Relaxed structures: SrCa2Mg9

One point defect at a time was put into SrCa2Mg9: Sr-on-Mg antisite (site 2 of 3); Mg vacancy (site 3 of 3). The perfect cell has 48 atoms. Its lattice was held, and the atoms relaxed.

SrCa2Mg9 (R-3m), relaxed in r2SCAN:
{"group": "R-3m", "cell": {"a": 6.252, "c": 29.833}, "sites": [["Ca", "6c", 0, 0, 0.1437], ["Mg", "3b", 0, 0, 0.5], ["Mg", "6c", 0, 0, 0.3335], ["Mg", "18h", 0.0028, 0.5014, 0.9162], ["Sr", "3a", 0, 0, 0]]}

SrCa2Mg9 (R-3m), relaxed in r2SCAN+D3(BJ)-ATM:
{"group": "R-3m", "cell": {"a": 6.212, "c": 29.661}, "sites": [["Ca", "6c", 0, 0, 0.1436], ["Mg", "3b", 0, 0, 0.5], ["Mg", "6c", 0, 0, 0.3336], ["Mg", "18h", 0.0029, 0.5014, 0.9161], ["Sr", "3a", 0, 0, 0]]}

A neutral Sr-on-Mg antisite (site 2 of 3) in SrCa2Mg9 (R-3m), 48-atom cell, relaxed in r2SCAN:
{"group": "R3m", "cell": {"a": 12.504, "c": 29.833}, "sites": [["Ca", "3a", 0, 0, 0.3581], ["Ca", "3a", 0, 0, 0.6442], ["Ca", "9b", 0.0006, 0.5003, 0.3563], ["Ca", "9b", 0.1675, 0.3349, 0.9753], ["Mg", "3a", 0, 0, 0.8337], ["Mg", "3a", 0, 0, 0.9981], ["Mg", "9b", 0.0022, 0.5011, 0.1666], ["Mg", "9b", 0.085, 0.1701, 0.2556], ["Mg", "9b", 0.0883, 0.1766, 0.0764], ["Mg", "9b", 0.1649, 0.0825, 0.7504], ["Mg", "9b", 0.1678, 0.3357, 0.1669], ["Mg", "9b", 0.1686, 0.0843, 0.9168], ["Mg", "9b", 0.1694, 0.3388, 0.3347], ["Mg", "18c", 0.0016, 0.2505, 0.5839], ["Mg", "18c", 0.0837, 0.4165, 0.0831], ["Sr", "3a", 0, 0, 0.1653], ["Sr", "3a", 0, 0, 0.5002], ["Sr", "9b", 0.0097, 0.5048, 0.5005]]}

A neutral Sr-on-Mg antisite (site 2 of 3) in SrCa2Mg9 (R-3m), 48-atom cell, relaxed in PBEsol:
{"group": "R3m", "cell": {"a": 12.417, "c": 29.627}, "sites": [["Ca", "3a", 0, 0, 0.1443], ["Ca", "3a", 0, 0, 0.858], ["Ca", "9b", 0.0007, 0.5003, 0.8561], ["Ca", "9b", 0.1674, 0.3349, 0.4756], ["Mg", "3a", 0, 0, 0.3339], ["Mg", "3a", 0, 0, 0.498], ["Mg", "9b", 0.0024, 0.5012, 0.6665], ["Mg", "9b", 0.0846, 0.1691, 0.7555], ["Mg", "9b", 0.0879, 0.1758, 0.5765], ["Mg", "9b", 0.1647, 0.0824, 0.2501], ["Mg", "9b", 0.1674, 0.3348, 0.667], ["Mg", "9b", 0.169, 0.0845, 0.4171], ["Mg", "9b", 0.1693, 0.3387, 0.8346], ["Mg", "18c", 0.0019, 0.2506, 0.0842], ["Mg", "18c", 0.0842, 0.4165, 0.5828], ["Sr", "3a", 0, 0, 0.0002], ["Sr", "3a", 0, 0, 0.6654], ["Sr", "9b", 0.01, 0.505, 0.0005]]}

A neutral Sr-on-Mg antisite (site 2 of 3) in SrCa2Mg9 (R-3m), 48-atom cell, relaxed in r2SCAN+D3(BJ)-ATM:
{"group": "R3m", "cell": {"a": 12.424, "c": 29.661}, "sites": [["Ca", "3a", 0, 0, 0.1441], ["Ca", "3a", 0, 0, 0.8582], ["Ca", "9b", 0.0007, 0.5003, 0.8563], ["Ca", "9b", 0.1675, 0.335, 0.4752], ["Mg", "3a", 0, 0, 0.3338], ["Mg", "3a", 0, 0, 0.4981], ["Mg", "9b", 0.0021, 0.5011, 0.6666], ["Mg", "9b", 0.085, 0.17, 0.7555], ["Mg", "9b", 0.0882, 0.1765, 0.5764], ["Mg", "9b", 0.1649, 0.0824, 0.2503], ["Mg", "9b", 0.168, 0.3359, 0.6669], ["Mg", "9b", 0.1687, 0.0843, 0.4169], ["Mg", "9b", 0.1694, 0.3389, 0.8347], ["Mg", "18c", 0.0017, 0.2505, 0.0839], ["Mg", "18c", 0.0838, 0.4164, 0.5831], ["Sr", "3a", 0, 0, 0.0002], ["Sr", "3a", 0, 0, 0.6653], ["Sr", "9b", 0.0092, 0.5046, 0.0005]]}

A neutral Mg vacancy (site 3 of 3) in SrCa2Mg9 (R-3m), 48-atom cell, relaxed in r2SCAN:
47
Lattice="6.252 3.6096 -9.9444 -6.252 3.6096 -9.9444 0 7.2192 9.9444" pbc="T T T"
Ca -0.015 7.22 -15.583
Mg -0.01 9.006 -12.457
Mg -1.543 6.315 -12.448
Mg 1.557 6.324 -12.442
Sr -0.042 3.634 -9.955
Mg 3.132 5.381 -9.953
Mg -3.199 5.456 -9.996
Mg -0.003 7.247 -9.943
Sr -3.092 9.077 -9.865
Mg 0.042 10.805 -9.949
Sr -0.029 14.382 -9.865
Mg -3.142 3.629 -7.461
Mg -4.677 6.31 -7.451
Mg -1.588 6.321 -7.461
Mg 1.575 6.31 -7.457
Mg 4.679 6.308 -7.453
Mg -1.549 11.723 -7.457
Mg 3.118 3.627 -7.412
Mg 0.002 9.039 -7.429
Mg 1.551 11.722 -7.429
Ca -0.033 3.629 -5.714
Ca 3.134 9.019 -5.664
Ca -3.134 9.037 -5.638
Mg -3.104 1.812 -4.97
Mg 0.004 7.196 -4.97
Mg 6.246 7.223 -4.979
Mg 3.112 1.813 -4.943
Ca -3.121 5.412 -4.307
Ca 3.134 5.419 -4.293
Ca 0.007 10.825 -4.283
Mg -1.537 2.731 -2.504
Mg -0.008 5.38 -2.504
Mg -4.678 8.139 -2.513
Mg -1.572 8.123 -2.497
Mg 1.584 8.113 -2.506
Mg 4.68 8.127 -2.475
Mg -3.115 10.812 -2.504
Mg 3.144 10.815 -2.506
Mg 0.073 3.568 -0.029
Sr -3.087 5.392 -0.011
Mg 0.032 7.231 -0.009
Mg -3.151 9.013 0.002
Mg 3.081 9.05 0.02
Mg 0.003 5.427 2.492
Mg -1.551 8.114 2.488
Mg 1.544 8.12 2.533
Ca 0.001 7.21 5.651

A neutral Mg vacancy (site 3 of 3) in SrCa2Mg9 (R-3m), 48-atom cell, relaxed in PBEsol:
47
Lattice="6.2083 3.5843 -9.8756 -6.2083 3.5843 -9.8756 0 7.1687 9.8756" pbc="T T T"
Ca -0.014 7.171 -15.472
Mg -1.542 6.285 -12.364
Mg 1.547 6.283 -12.365
Mg -0.002 8.941 -12.38
Sr -0.051 3.614 -9.886
Mg 3.108 5.34 -9.89
Mg -3.199 5.431 -9.938
Mg 0.005 7.203 -9.869
Mg 0.045 10.727 -9.881
Sr -3.068 9.019 -9.801
Sr -0.032 14.277 -9.801
Mg -3.119 3.608 -7.407
Mg 3.097 3.607 -7.353
Mg -4.64 6.263 -7.379
Mg -1.58 6.274 -7.407
Mg 1.569 6.268 -7.397
Mg 4.645 6.264 -7.4
Mg -0.002 8.982 -7.365
Mg -1.542 11.643 -7.391
Mg 1.533 11.64 -7.365
Ca -0.03 3.602 -5.675
Ca -3.113 8.972 -5.597
Ca 3.109 8.958 -5.626
Mg -3.082 1.802 -4.937
Mg 3.064 1.816 -4.895
Mg 0.003 7.145 -4.937
Mg 6.198 7.174 -4.944
Ca -3.091 5.369 -4.277
Ca 3.113 5.385 -4.264
Ca -0.002 10.754 -4.254
Mg -1.492 2.693 -2.497
Mg 0.026 5.322 -2.497
Mg -4.64 8.077 -2.504
Mg -1.564 8.064 -2.49
Mg 1.574 8.063 -2.501
Mg 4.644 8.072 -2.463
Mg -3.11 10.739 -2.488
Mg 3.116 10.734 -2.501
Mg 0.093 3.531 -0.031
Sr -3.054 5.348 -0.011
Mg 0.033 7.184 -0.015
Mg -3.131 8.94 0.007
Mg 3.055 8.989 0.022
Mg 0.002 5.391 2.476
Mg -1.539 8.052 2.479
Mg 1.529 8.059 2.523
Ca -0.003 7.157 5.612

A neutral Mg vacancy (site 3 of 3) in SrCa2Mg9 (R-3m), 48-atom cell, relaxed in r2SCAN+D3(BJ)-ATM:
47
Lattice="6.2121 3.5865 -9.8869 -6.2121 3.5865 -9.8869 0 7.1731 9.8869" pbc="T T T"
Ca -0.015 7.174 -15.494
Mg -1.538 6.278 -12.376
Mg 1.548 6.284 -12.371
Mg -0.008 8.948 -12.386
Sr -0.042 3.611 -9.898
Mg 3.112 5.346 -9.896
Mg -3.183 5.424 -9.941
Mg -0.002 7.2 -9.885
Mg 0.042 10.735 -9.891
Sr -3.072 9.018 -9.811
Sr -0.028 14.291 -9.811
Mg -3.122 3.606 -7.418
Mg 3.098 3.604 -7.368
Mg -4.646 6.269 -7.405
Mg -1.578 6.28 -7.418
Mg 1.566 6.27 -7.413
Mg 4.649 6.268 -7.41
Mg 0.001 8.982 -7.385
Mg -1.54 11.649 -7.412
Mg 1.54 11.647 -7.385
Ca -0.031 3.605 -5.68
Ca -3.114 8.979 -5.607
Ca 3.113 8.962 -5.633
Mg 6.206 7.177 -4.95
Mg -3.085 1.801 -4.941
Mg 3.086 1.805 -4.911
Mg 0.004 7.151 -4.941
Ca -3.1 5.376 -4.279
Ca 3.113 5.382 -4.264
Ca 0.005 10.757 -4.257
Mg -1.519 2.71 -2.491
Mg 0 5.341 -2.491
Mg -4.647 8.086 -2.499
Mg -1.563 8.07 -2.484
Mg 1.574 8.063 -2.493
Mg 4.65 8.075 -2.462
Mg -3.1 10.746 -2.489
Mg 3.123 10.745 -2.493
Mg 0.077 3.542 -0.031
Sr -3.067 5.357 -0.01
Mg 0.032 7.185 -0.009
Mg -3.131 8.954 0.002
Mg 3.061 8.992 0.02
Mg 0.003 5.392 2.477
Mg -1.541 8.062 2.474
Mg 1.534 8.068 2.519
Ca 0.001 7.166 5.623
